Computed properties of SmOBr (R-3m)

This crystal was built from SmOF (R-3m) by replacing F by Br.

We optimised the atoms and lattice with plane-wave PBEsol in VASP, keeping the symmetry. For comparison we relaxed it with the machine-learned potential SevenNet-l3i5.

Computing times, on virtual CPUs of a shared Intel Xeon server
Method | k-points | One run
PBEsol (VASP) | 10×10×10 | 16 min on 16 CPUs
HSE06 (VASP) | 6×6×6 | 2.1 h on 16 CPUs
SevenNet-l3i5 | n/a | under 1 s on 1 CPU
One run is the wall time to compute the 6-atom cell from scratch, at fixed geometry with those k-points, plus any analysis of its bands, orbitals and charges, which differs between methods.

An atom moved by 0.8 Å as the cell relaxed, so its bonds may not be those that it was built with. The cell's proportions changed by 55% as it relaxed. PBEsol often misses the gap of magnetic compounds like this one. The formation energy's elemental references include the Br2 molecule. PBEsol: Without U the 4f levels lie too near the Fermi level. The density of states is a broadened average over interpolated bands, and can be 20% or more from the value at the Fermi level itself. The spins were started parallel, and another order may lie lower.

The crystal is trigonal (R-3m). Its primitive cell in POSCAR format:
SmOBr
1.0
-3.897 0 0
1.9485 -3.3749 0
1.9485 1.125 10.0279
O Br Sm
2 2 2
Direct
0.2768 0.1384 0.4151
0.7232 0.8616 0.5849
0.7767 0.3884 0.1651
0.2233 0.6116 0.8349
0.4291 0.2145 0.6436
0.5709 0.7855 0.3564

At 0 K, SevenNet-l3i5 finds no imaginary vibration in a supercell of 24 atoms.

Property | PBEsol | SevenNet-l3i5
Formation energy (eV/atom) | −2.723 | −2.934
Spin moment per atom (μB) | 1.67 | n/a
Volume per atom (Å³) | 21.98 | 24.20
Bulk modulus (GPa) | n/a | 22
Density of states at E_F (states/eV per atom) | 2.44 | n/a

It has no band gap in PBEsol, and the states at the Fermi level are mainly Sm f. r2SCAN-L in the program VASP has no result, as it failed a test of convergence.